Relaxed structures: TaMn2

Biaxial strain was applied to TaMn2 in the (0001) plane. Positive strain is tensile. The atoms and the rest of the lattice relaxed, so that the only stress is the imposed one.

TaMn2 (P63/mmc), -1.6% biaxial strain in the (0001) plane, relaxed in PBEsol:
{"group": "P6_3/mmc", "cell": {"a": 4.671, "c": 7.918}, "sites": [["Mn", "2a", 0, 0, 0], ["Mn", "6h", 0.1717, 0.3434, 0.75], ["Ta", "4f", "1/3", "2/3", 0.0635]]}

TaMn2 (P63/mmc), -0.8% biaxial strain in the (0001) plane, relaxed in PBEsol:
{"group": "P6_3/mmc", "cell": {"a": 4.709, "c": 7.852}, "sites": [["Mn", "2a", 0, 0, 0], ["Mn", "6h", 0.1719, 0.3437, 0.75], ["Ta", "4f", "1/3", "2/3", 0.063]]}

TaMn2 (P63/mmc), +0.8% biaxial strain in the (0001) plane, relaxed in PBEsol:
{"group": "P6_3/mmc", "cell": {"a": 4.785, "c": 7.735}, "sites": [["Mn", "2a", 0, 0, 0], ["Mn", "6h", 0.172, 0.344, 0.75], ["Ta", "4f", "1/3", "2/3", 0.0623]]}

TaMn2 (P63/mmc), +1.6% biaxial strain in the (0001) plane, relaxed in PBEsol:
{"group": "P6_3/mmc", "cell": {"a": 4.823, "c": 7.682}, "sites": [["Mn", "2a", 0, 0, 0], ["Mn", "6h", 0.172, 0.3439, 0.75], ["Ta", "4f", "1/3", "2/3", 0.062]]}

TaMn2 (P63/mmc), +1.6% biaxial strain in the (0001) plane, other dimensions held, relaxed in PBEsol:
{"group": "P6_3/mmc", "cell": {"a": 4.823, "c": 7.792}, "sites": [["Mn", "2a", 0, 0, 0], ["Mn", "6h", 0.1721, 0.3443, 0.75], ["Ta", "4f", "1/3", "2/3", 0.0623]]}
